Relaxed structures: IrTe2

The amount of Nb in IrTe2 was varied, by putting it in place of one Ir atom in cells of 27, 18 and 12 atoms. In each cell the atoms and the lattice relaxed.

Nb substituting for Ir in IrTe2 (P-3m1), 11.1% Nb, relaxed in PBE+D3(BJ) (VASP):
27
Lattice="5.8449 -3.4039 5.4924 5.8375 3.3703 -5.505 -0.0255 6.7638 5.4924" pbc="T T T"
Te 7.813 2.251 -1.455
Te 5.804 5.646 -1.456
Te 3.808 2.257 -1.413
Ir 5.829 3.367 -0.125
Ir 7.754 0.026 -0.029
Ir 3.988 6.924 -0.003
Te 5.738 1.128 1.32
Te 7.759 4.517 1.289
Te 3.94 4.563 1.27
Te 9.813 1.019 1.358
Te 1.898 1.213 1.508
Te 5.848 7.725 1.75
Te 2.037 5.525 3.723
Te 9.652 5.69 3.965
Te 5.863 -1.261 4.115
Te 3.861 2.267 4.184
Te 7.807 2.322 4.153
Te 5.73 5.597 4.203
Ir 3.91 -0.058 5.489
Ir 7.753 0.025 5.502
Ir 1.842 3.524 5.489
Nb 0.231 6.315 5.489
Ir 3.661 6.735 5.476
Ir 5.822 3.363 5.598
Te 5.795 1.086 6.928
Te 3.86 4.524 6.929
Te 7.794 4.558 6.886

Nb substituting for Ir in IrTe2 (P-3m1), 16.7% Nb, relaxed in PBE+D3(BJ) (VASP):
18
Lattice="0 -6.6008 0.1191 -6.0244 3.3004 -0.0596 0 0.1933 -10.93" pbc="T T T"
Ir -1.9 -3.292 -10.857
Ir -4.161 0.008 -10.916
Nb -0.018 -5.89 -10.647
Te -0.018 -1.948 -9.509
Te -2.297 1.183 -9.406
Te -3.764 -2.117 -9.346
Te -0.018 -4.257 -6.881
Te -1.994 -0.973 -6.772
Te -4.066 2.327 -6.831
Ir -4.071 0.063 -5.48
Ir -1.989 -3.237 -5.421
Ir -0.018 -6.404 -5.344
Te -0.018 -2.063 -4.081
Te -2.082 1.155 -4.079
Te -3.979 -2.145 -4.019
Te -0.018 -4.289 -1.653
Te -1.974 -1.148 -1.288
Te -4.086 2.153 -1.348

Nb substituting for Ir in IrTe2 (P-3m1), 25% Nb, relaxed in PBE+D3(BJ) (VASP):
12
Lattice="1.8273 3.3363 -5.8323 -1.922 -3.2458 -5.8109 -3.8921 6.6644 -0.0835" pbc="T T T"
Nb -0.318 0.531 -11.58
Te -2.009 -0.982 -7.662
Te -1.999 5.434 -7.392
Te 0.032 2.098 -7.31
Te -3.844 2.375 -7.084
Ir -4.023 6.453 -5.993
Ir -1.728 3.344 -5.753
Te -2.102 7.76 -4.637
Te -1.919 1.072 -4.418
Te -3.768 4.403 -4.315
Te -0.184 4.695 -4.038
Ir -1.905 3.234 -0.105
